Ca3BiTaO7 (I4mm)

This crystal was derived from Ca3SbVO7 (I4mm; itself made from Sr3Ru2O7 by substitution) by replacing Sb by Bi, then replacing V by Ta.

How was it computed?
The geometry is from PBE (VASP, 520 eV cutoff) under symmetry constraints.

Computing times, on virtual CPUs of a shared server
Method | k-points | One run
PBE (VASP) | 7×7×7 | 4.4 min on 2 CPUs
rSCAN (VASP) | 7×7×7 | 3.3 min on 6 CPUs
One run is the wall time to compute the 12-atom cell from scratch, at fixed geometry with those k-points, plus any analysis of its bands, orbitals and charges, which differs between methods.

An atom moved by 0.8 Å as the cell relaxed, so its bonds may not be those that it was built with. The cell's proportions changed by 47% as it relaxed. A machine-learned potential finds that this structure, once disturbed, distorts and gains at least 129 meV per atom.

Where are the atoms?
{"space_group": "I4mm (No. 107)", "abc_angstrom": [3.877, 3.877, 27.886], "angles": [90, 90, 90], "sites": [["O", "4b", 0, 0.5, 0.108], ["O", "4b", 0, 0.5, 0.3595], ["O", "2a", 0, 0, 0.1839], ["O", "2a", 0, 0, 0.04], ["O", "2a", 0, 0, 0.7741], ["Ca", "2a", 0, 0, 0.5465], ["Ca", "2a", 0, 0, 0.3083], ["Ca", "2a", 0, 0, 0.703], ["Ta", "2a", 0, 0, 0.1147], ["Bi", "2a", 0, 0, 0.8944]]}

Ta has 6 O at 1.93 to 2.08 Å; Bi has 4 O at 2.17 Å.

What does the calculation predict?
Property | PBE
Formation energy (eV/atom) | −2.365
Volume per atom (Å³) | 17.47

It has no band gap in PBE. The machine-learned potential MACE-MPA-0 has no result, as it relaxes the crystal to another structure.